Computed properties of Mg2Ge5ZnO8 (P4mm)

Mg2Ge5ZnO8 was modelled from Mg2Sn5ZnO8 (P4mm; itself made from SnO by substitution) by replacing Sn by Ge.

VASP relaxed the cell in rev-vdW-DF2, with PBE PAW potentials (O, Mg, Zn, Ge_d), a 520 eV cutoff, Gaussian smearing of 0.1 eV. That geometry also served for the hybrid HSE06 (VASP) and r2SCAN+rVV10 (VASP).

Computing times, on virtual CPUs of a shared Intel Xeon server
Method | k-points | One run
rev-vdW-DF2 (VASP) | 8×8×2 | 2.2 min on 12 CPUs
r2SCAN+rVV10 (VASP) | 8×8×2 | 6.4 min on 6 CPUs
r2SCAN0 (VASP) | 4×4×1 | 4.8 min on 16 CPUs
HSE06 (VASP) | 4×4×1 | 7.3 min on 16 CPUs
One run is the wall time to compute the 16-atom cell from scratch, at fixed geometry with those k-points, plus any analysis of its bands, orbitals and charges, which differs between methods.

A machine-learned potential finds that this structure, once disturbed, distorts and gains at least 122 meV per atom.

Band gap (eV): rev-vdW-DF2 gives 0.11, HSE06 gives 1.30, r2SCAN+rVV10 gives 0.28
Formation energy (eV/atom): rev-vdW-DF2 gives −1.494
Volume per atom (Å³): rev-vdW-DF2 gives 14.21

r2SCAN0 typically makes a semiconductor's gap 0.7 eV too wide. The hybrid r2SCAN0 in the program VASP disagrees on the band gap, giving 2.23 eV.

{"space_group": "P4mm (No. 99)", "abc_angstrom": [3.786, 3.786, 15.863], "angles": [90, 90, 90], "sites": [["O", "2c", 0, 0.5, 0.008], ["O", "2c", 0, 0.5, 0.2773], ["O", "2c", 0, 0.5, 0.4782], ["O", "2c", 0, 0.5, 0.7391], ["Mg", "1a", 0, 0, 0.309], ["Mg", "1b", 0.5, 0.5, 0.4558], ["Zn", "1a", 0, 0, 0.5131], ["Ge", "1a", 0, 0, 0.0711], ["Ge", "1b", 0.5, 0.5, 0.2171], ["Ge", "1b", 0.5, 0.5, 0.6785], ["Ge", "1a", 0, 0, 0.8026], ["Ge", "1b", 0.5, 0.5, 0.9475]]}